Relaxed structures: Li2In2SiS6

One point defect at a time was put into Li2In2SiS6: Li-on-Si antisite; In vacancy (site 2 of 2). The perfect cell has 44 atoms. Its lattice was held, and the atoms relaxed.

A neutral Li-on-Si antisite in Li2In2SiS6 (Cc), 44-atom cell, spin-polarized, relaxed in HSE06:
44
Lattice="0 -7.0957 0 1.926 3.5478 11.4243 -12.184 0 -0.0163" pbc="T T T"
S -5.807 -5.306 0.015
In -7.98 -6.513 0.057
S -9.984 -5.194 0.706
S -3.895 -1.712 0.765
Li -3.703 -6.465 1.059
S -1.71 -4.954 1.316
S -7.865 -1.527 1.353
Li -10.33 -1.98 1.763
Li -3.577 -3.451 2.226
Si -9.99 -5.359 2.814
S -4.921 -5.043 3.355
S -11.03 -0.014 3.405
S -8.018 -5.249 3.535
In -7.197 -0.508 3.498
S -4.714 0.097 3.479
S -10.883 -3.597 3.594
In -1.057 -4.307 3.669
S -2.622 -2.429 4.082
S -7.947 -1.605 5.568
Li -8.163 -4.121 5.721
In -10.116 -0.392 5.722
S -1.736 1.615 5.745
Li -2.022 -0.815 5.839
In -3.62 -3.842 5.895
S -5.833 -4.981 6.352
S 0.182 -1.833 6.456
S -9.926 1.713 7.016
S -3.813 -1.761 7.283
Li -6.276 -1.467 7.552
Li -0.147 2.147 7.572
Si -5.8 2.082 8.474
Si 0.284 -1.551 8.551
S -0.753 0.2 9.076
S -6.883 -3.331 9.155
S -9.888 -1.596 9.167
S -6.72 0.309 9.209
In -9.146 0.808 9.179
S -3.824 1.943 9.189
In -3.068 -2.765 9.36
S -0.623 -3.258 9.452
S -9.963 1.897 11.239
Li -10.213 -2.667 11.362
Li -4.026 0.838 11.387
In 0.029 0.756 11.376

A neutral Li-on-Si antisite in Li2In2SiS6 (Cc), 44-atom cell, spin-polarized, relaxed in PBEsol:
44
Lattice="0 -7.0016 0 1.8703 3.5008 11.2823 -12.0494 0 0.0207" pbc="T T T"
S -5.756 -5.196 0.028
In -7.93 -6.402 0.084
S -9.909 -5.037 0.713
S -3.912 -1.636 0.769
Li -3.732 -6.291 1.076
S -1.678 -4.886 1.273
S -7.814 -1.525 1.353
Li -10.214 -1.974 1.813
Li -3.567 -3.467 2.135
Si -9.85 -5.266 2.823
S -4.779 -4.974 3.412
S -10.931 -0.009 3.383
S -4.569 0.023 3.423
S -7.837 -5.147 3.452
In -7.057 -0.517 3.483
In -1.02 -4.244 3.623
S -10.712 -3.518 3.688
S -2.603 -2.365 3.962
S -7.86 -1.612 5.541
Li -8.041 -4.106 5.669
In -3.677 -3.89 5.712
Li -2.062 -0.804 5.734
In -10.033 -0.414 5.698
S -1.694 1.588 5.7
S -5.828 1.891 6.322
S 0.107 -1.853 6.369
S -9.816 1.717 6.952
S -3.856 -1.787 7.113
Li -6.261 -1.413 7.484
Li -0.133 2.247 7.471
Si -5.759 1.989 8.437
Si 0.241 -1.508 8.461
S -0.795 0.267 8.946
S -6.882 -3.317 9.045
S -9.77 -1.58 9.049
In -9.043 0.825 9.119
S -3.761 1.879 9.116
In -3.096 -2.715 9.218
S -6.642 0.238 9.281
S -0.65 -3.192 9.429
Li -10.145 -2.605 11.239
In 0 0.791 11.245
S -9.866 1.924 11.171
Li -4.156 0.815 11.289

A neutral Li-on-Si antisite in Li2In2SiS6 (Cc), 44-atom cell, spin-polarized, relaxed in r2SCAN:
44
Lattice="0 -7.0727 0 1.9192 3.5363 11.4157 -12.1813 0 -0.0094" pbc="T T T"
In -7.989 -6.485 0.056
S -9.985 -5.145 0.711
S -3.92 -1.681 0.772
Li -3.741 -6.394 1.062
S -1.702 -4.935 1.308
S -7.872 -1.528 1.358
Li -10.327 -1.965 1.786
Li -3.568 -3.444 2.212
Si -9.969 -5.324 2.82
S -4.863 -4.998 3.402
S -11.032 0.005 3.407
S -7.985 -5.219 3.514
In -7.154 -0.506 3.498
S -4.662 0.094 3.472
S -10.854 -3.568 3.628
In -1.031 -4.296 3.667
S -2.583 -2.395 4.045
S -7.938 -1.607 5.567
Li -8.133 -4.128 5.727
In -10.117 -0.398 5.726
S -1.731 1.606 5.743
In -3.668 -3.873 5.804
Li -2.042 -0.813 5.824
S -5.85 -5.064 6.378
S 0.163 -1.831 6.456
S -9.919 1.72 7.019
S -3.856 -1.785 7.224
Li -6.304 -1.463 7.546
Li -0.15 2.171 7.565
Si -5.808 2.033 8.497
Si 0.269 -1.545 8.553
S -6.91 -3.353 9.149
S -0.772 0.21 9.078
S -9.893 -1.594 9.159
In -9.141 0.814 9.189
S -3.827 1.914 9.204
In -3.094 -2.759 9.315
S -6.722 0.268 9.265
S -0.643 -3.247 9.459
S -9.962 1.912 11.252
Li -10.214 -2.644 11.364
S -3.893 -1.739 11.408
Li -4.094 0.826 11.408
In 0.024 0.775 11.377

A neutral In vacancy (site 2 of 2) in Li2In2SiS6 (Cc), 44-atom cell, spin-polarized, relaxed in HSE06:
43
Lattice="0 -7.0957 0 1.926 3.5478 11.4243 -12.184 0 -0.0163" pbc="T T T"
Li -0.074 -6.165 0.05
S -9.995 -5.294 0.725
S -2.52 -2.801 0.868
S -8.045 -1.643 1.253
Li -4.294 -5.273 1.633
S -1.852 -4.628 1.569
Li -10.399 -1.966 1.882
S -4.604 -0.332 2.645
Si -9.783 -5.487 2.817
Si -3.446 -2.085 2.787
In -6.993 -0.795 3.323
S -7.756 -5.471 3.424
S -4.775 -3.599 3.412
S -10.893 -0.053 3.487
S -10.573 -3.693 3.667
In -0.823 -4.013 3.849
S -1.776 -1.721 3.985
S -7.774 -1.744 5.465
S -1.83 -5.292 5.658
Li -8.139 -4.293 5.655
In -3.946 -4.036 5.758
In -9.954 -0.547 5.776
Li -1.826 -0.7 6.396
S -5.929 1.714 6.387
S 0.431 -2.098 6.469
S -3.918 -1.94 7.049
S -9.947 1.574 7.061
Li -6.315 -1.446 7.502
Li -0.277 1.944 7.649
Si 0.143 -1.647 8.538
Si -5.911 1.974 8.488
S -1.168 -0.077 8.775
S -7.031 -3.408 9.021
In -3.069 -2.739 9.216
S -6.874 0.247 9.306
In -9.348 0.819 9.341
S -3.973 1.944 9.313
S -0.703 -3.421 9.415
S -10.089 -1.547 9.369
Li -5.018 0.476 11.027
S -4.082 -1.745 11.239
In -6.148 -3.11 11.34
S -10.023 2.003 11.397

A neutral In vacancy (site 2 of 2) in Li2In2SiS6 (Cc), 44-atom cell, spin-polarized, relaxed in PBEsol:
43
Lattice="0 -7.0016 0 1.8703 3.5008 11.2823 -12.0494 0 0.0207" pbc="T T T"
Li -0.075 -6.116 0.02
S -11.9 -1.54 0.07
S -9.915 -5.141 0.725
S -2.49 -2.787 0.813
S -7.982 -1.631 1.242
S -1.805 -4.597 1.524
Li -4.239 -5.189 1.589
Li -10.32 -1.959 1.872
S -4.536 -0.272 2.684
Si -9.667 -5.392 2.812
Si -3.414 -2.055 2.76
In -6.922 -0.797 3.305
S -7.628 -5.372 3.392
S -4.778 -3.556 3.358
S -10.822 -0.038 3.466
S -10.41 -3.605 3.731
In -0.786 -3.989 3.83
S -1.707 -1.684 3.908
S -7.709 -1.744 5.444
Li -8.114 -4.243 5.618
S -1.828 1.723 5.611
In -3.95 -4.029 5.703
In -9.883 -0.544 5.756
Li -1.818 -0.735 6.28
S -5.922 1.605 6.301
S 0.359 -2.117 6.382
S -3.912 -1.888 6.909
S -9.906 1.586 7.019
Li -6.27 -1.366 7.427
Li -0.328 1.891 7.595
Si -5.862 1.945 8.4
Si 0.138 -1.686 8.473
S -1.25 -0.154 8.746
S -7.02 -3.344 8.885
In -3.004 -2.586 9.093
S -9.925 -1.54 9.238
S -3.896 1.959 9.171
S -6.809 0.233 9.277
In -9.269 0.87 9.314
S -0.688 -3.449 9.39
Li -4.924 0.536 10.904
S -4.068 -1.683 11.128
In -6.143 -3.038 11.203

A neutral In vacancy (site 2 of 2) in Li2In2SiS6 (Cc), 44-atom cell, spin-polarized, relaxed in r2SCAN:
43
Lattice="0 -7.0727 0 1.9192 3.5363 11.4157 -12.1813 0 -0.0094" pbc="T T T"
Li -0.056 -6.166 0.025
S -11.958 -1.543 -0.002
S -9.992 -5.247 0.726
S -2.556 -2.812 0.855
S -8.036 -1.644 1.255
S -1.843 -4.625 1.547
Li -4.301 -5.242 1.621
Li -10.405 -1.956 1.868
S -4.595 -0.302 2.679
Si -9.777 -5.453 2.819
Si -3.461 -2.072 2.798
In -6.993 -0.793 3.332
S -7.748 -5.439 3.421
S -4.797 -3.581 3.417
S -10.903 -0.035 3.488
S -10.559 -3.659 3.683
In -0.81 -4.008 3.851
S -1.762 -1.708 3.954
S -7.782 -1.745 5.476
S -1.832 -5.294 5.656
Li -8.155 -4.281 5.665
In -3.96 -4.043 5.766
In -9.968 -0.544 5.786
Li -1.83 -0.71 6.363
S -5.939 1.671 6.384
S 0.4 -2.099 6.464
S -3.928 -1.92 7.019
S -9.967 1.584 7.07
Li -6.326 -1.427 7.5
Li -0.296 1.91 7.664
Si 0.147 -1.678 8.549
Si -5.906 1.956 8.487
S -1.202 -0.131 8.812
S -7.043 -3.404 9.005
In -3.036 -2.666 9.199
S -10.066 -1.546 9.338
S -6.867 0.235 9.322
S -3.955 1.962 9.287
S -0.691 -3.451 9.437
In -9.344 0.844 9.364
Li -4.99 0.498 11.013
S -4.081 -1.724 11.236
In -6.157 -3.092 11.327
